Relaxed structures: K3B2Nb3O12

Biaxial strain was applied to K3B2Nb3O12 in the (0001) plane. Positive strain is tensile. The atoms and the rest of the lattice relaxed, so that the only stress is the imposed one.

K3B2Nb3O12 (P31m), relaxed in PBEsol (VASP):
{"group": "P31m", "cell": {"a": 8.805, "c": 3.923}, "sites": [["B", "2b", "1/3", "2/3", 0.9833], ["K", "3c", 0, 0.5968, 0.4976], ["Nb", "3c", 0, 0.2464, 0.0116], ["O", "3c", 0, 0.2635, 0.4862], ["O", "3c", 0, 0.8219, 0.9875], ["O", "6d", 0.1882, 0.5021, 0.9832]]}

K3B2Nb3O12 (P31m), +0.8% biaxial strain in the (0001) plane, relaxed in PBEsol (VASP):
{"group": "P31m", "cell": {"a": 8.875, "c": 3.894}, "sites": [["B", "2b", "1/3", "2/3", 0.9859], ["K", "3c", 0, 0.5958, 0.4953], ["Nb", "3c", 0, 0.2459, 0.0043], ["O", "3c", 0, 0.2652, 0.4874], ["O", "3c", 0, 0.8242, 0.9888], ["O", "6d", 0.1904, 0.5015, 0.9858]]}

K3B2Nb3O12 (P31m), +1.6% biaxial strain in the (0001) plane, relaxed in PBEsol (VASP):
{"group": "P31m", "cell": {"a": 8.945, "c": 3.87}, "sites": [["B", "2b", "1/3", "2/3", 0.9903], ["K", "3c", 0, 0.5945, 0.491], ["Nb", "3c", 0, 0.2453, 0.9917], ["O", "3c", 0, 0.2667, 0.4904], ["O", "3c", 0, 0.8264, 0.9906], ["O", "6d", 0.1923, 0.5011, 0.9903]]}

K3B2Nb3O12 (P31m), +2.4% biaxial strain in the (0001) plane, relaxed in PBEsol (VASP):
{"group": "P31m", "cell": {"a": 9.016, "c": 3.858}, "sites": [["B", "2b", "1/3", "2/3", 0.9906], ["K", "3c", 0, 0.5933, 0.4908], ["Nb", "3c", 0, 0.2446, 0.991], ["O", "3c", 0, 0.2674, 0.4906], ["O", "3c", 0, 0.8282, 0.9907], ["O", "6d", 0.1938, 0.5008, 0.9906]]}

K3B2Nb3O12 (P31m), +2.4% biaxial strain in the (0001) plane, other dimensions held, relaxed in PBEsol (VASP):
{"group": "P31m", "cell": {"a": 9.016, "c": 3.923}, "sites": [["B", "2b", "1/3", "2/3", 0.9848], ["K", "3c", 0, 0.5952, 0.498], ["Nb", "3c", 0, 0.2448, 0.0078], ["O", "3c", 0, 0.2639, 0.4839], ["O", "3c", 0, 0.8279, 0.9893], ["O", "6d", 0.1931, 0.501, 0.9845]]}
